Computed properties of RuPdZnGa (F-43m)

The starting structure is a calculated one from the Alexandria database (agm001310276).

Method
Our DFT code relaxed the cell in r2SCAN, with our DFT code's soft PAW datasets, plane waves to 500 eV, Gaussian smearing of 0.1 eV. A copy was also relaxed with PBEsol (our DFT code).

Computing times, on virtual CPUs of a shared AMD EPYC server
Method | k-points | One run
r2SCAN (our DFT code) | 11×11×11 | 35 s on 1 CPU
r2SCAN (VASP) | 11×11×11 | not given
PBEsol (our DFT code) | 11×11×11 | 26 s on 1 CPU
mBEEF (VASP) | 11×11×11 | not given
r2SCAN+rVV10 (our DFT code) | 11×11×11 | 23 s on 1 CPU
HSE06 (our DFT code) | 9×9×9 | 35 s on 4 CPUs
PBEsol+DMFT (w2dynamics) | 18×18×18 | not given
One run is the wall time to compute the 4-atom cell from scratch, at fixed geometry with those k-points, plus any analysis of its bands, orbitals and charges, which differs between methods. DMFT's k-points and times are for primitive cells, which can have fewer atoms, and one run covers its bands and all the iterations of its loop.

The plasma energy is the unscreened one, from the bands' slopes on the Fermi surface, which was sampled on a fine grid of its own, and not on the k-mesh. It is not the plasmon's energy, which is shifted by transitions between bands. Among metals that have been measured, Drude fits to optical data mostly come within 10% of such values for simple and noble metals. They are up to about 40% lower for transition metals and their compounds, and lower still for strongly correlated ones. The product ρλ of resistivity and mean free path follows from the Fermi surface alone, which was sampled on a fine grid of its own, and not on the k-mesh. It assumes one mean free path λ for all electrons, and gives neither ρ nor λ by itself. The smaller it is, the less resistivity a thin film's or wire's surfaces add. As a guide to real films it is rough: among metals that have been measured, fits to resistivity against thickness match it for some, and are larger for most, at times tenfold.

Properties
Property | Method and value
Formation energy (eV/atom) | r2SCAN gives −0.421, PBEsol gives −0.405
Volume per atom (Å³) | r2SCAN gives 13.64, PBEsol gives 13.48
Drude plasma energy (mean over directions), in eV | r2SCAN gives 5.60, PBEsol gives 5.48
Resistivity times mean free path, ρλ (mean over directions), in 10⁻¹⁶ Ω m² | r2SCAN gives 11.8, PBEsol gives 11.8

It has no band gap in r2SCAN, and the states at the Fermi level are mainly Ru d. It has none in HSE06 either. Dynamical mean-field theory (PBEsol+DMFT in w2dynamics; U = 5.1 eV and J = 0.7 eV on Pd d; U = 4.7 eV and J = 0.62 eV on Ru d) describes the paramagnet at 600 K. Such results depend on U and J. The paramagnet is a Fermi liquid. It has a mass enhancement of 1.2 and no large unscreened d moment.

Stability
At 0 K, PBEsol finds no imaginary vibration in a supercell of 256 atoms.

Structure
data_RuPdZnGa
_symmetry_space_group_name_H-M 'F-43m'
_symmetry_Int_Tables_number 216
_cell_length_a 6.02
_cell_length_b 6.02
_cell_length_c 6.02
_cell_angle_alpha 90
_cell_angle_beta 90
_cell_angle_gamma 90
loop_
_atom_site_label
_atom_site_fract_x
_atom_site_fract_y
_atom_site_fract_z
Zn1 0.25 0.25 0.25
Ga1 0.25 0.25 0.75
Ru1 0 0 0
Pd1 0 0 0.5